Relaxed structures: ScPb2NbO6

In ScPb2NbO6, every Nb atom was replaced by Ta or Bi. Each began in the structure of ScPb2NbO6, and the atoms and the lattice relaxed within its symmetry.

ScPb2BiO6 (Amm2), unstable to distortion according to a learned potential, relaxed in r2SCAN (VASP):
{"group": "Amm2", "cell": {"a": 8.297, "b": 5.921, "c": 5.977}, "sites": [["Bi", "2a", 0, 0, 0.5164], ["O", "4c", 0.2478, 0, 0.5528], ["O", "4d", 0, 0.2288, 0.7981], ["O", "4e", 0.5, 0.23, 0.7922], ["Pb", "4c", 0.282, 0, 0.954], ["Sc", "2b", 0.5, 0, 0.5035]]}

ScPb2BiO6 (Amm2), unstable to distortion according to a learned potential, relaxed in PBEsol (VASP):
{"group": "Amm2", "cell": {"a": 8.272, "b": 5.908, "c": 5.959}, "sites": [["Bi", "2a", 0, 0, 0.516], ["O", "4c", 0.2497, 0, 0.5521], ["O", "4d", 0, 0.2233, 0.803], ["O", "4e", 0.5, 0.2304, 0.79], ["Pb", "4c", 0.2829, 0, 0.9531], ["Sc", "2b", 0.5, 0, 0.5015]]}

ScPb2BiO6 (Amm2), held on the lattice of ScPb2NbO6, relaxed in r2SCAN (VASP):
{"group": "Amm2", "cell": {"a": 8.063, "b": 5.84, "c": 5.946}, "sites": [["Bi", "2a", 0, 0, 0.5142], ["O", "4c", 0.2486, 0, 0.5532], ["O", "4d", 0, 0.2307, 0.7937], ["O", "4e", 0.5, 0.2314, 0.7896], ["Pb", "4c", 0.2801, 0, 0.9616], ["Sc", "2b", 0.5, 0, 0.5038]]}

ScPb2BiO6 (Amm2), held on the lattice of ScPb2NbO6, relaxed in PBEsol (VASP):
{"group": "Amm2", "cell": {"a": 8.033, "b": 5.794, "c": 5.894}, "sites": [["Bi", "2a", 0, 0, 0.5134], ["O", "4c", 0.2499, 0, 0.5522], ["O", "4d", 0, 0.2258, 0.7972], ["O", "4e", 0.5, 0.2321, 0.7862], ["Pb", "4c", 0.2809, 0, 0.9637], ["Sc", "2b", 0.5, 0, 0.5019]]}
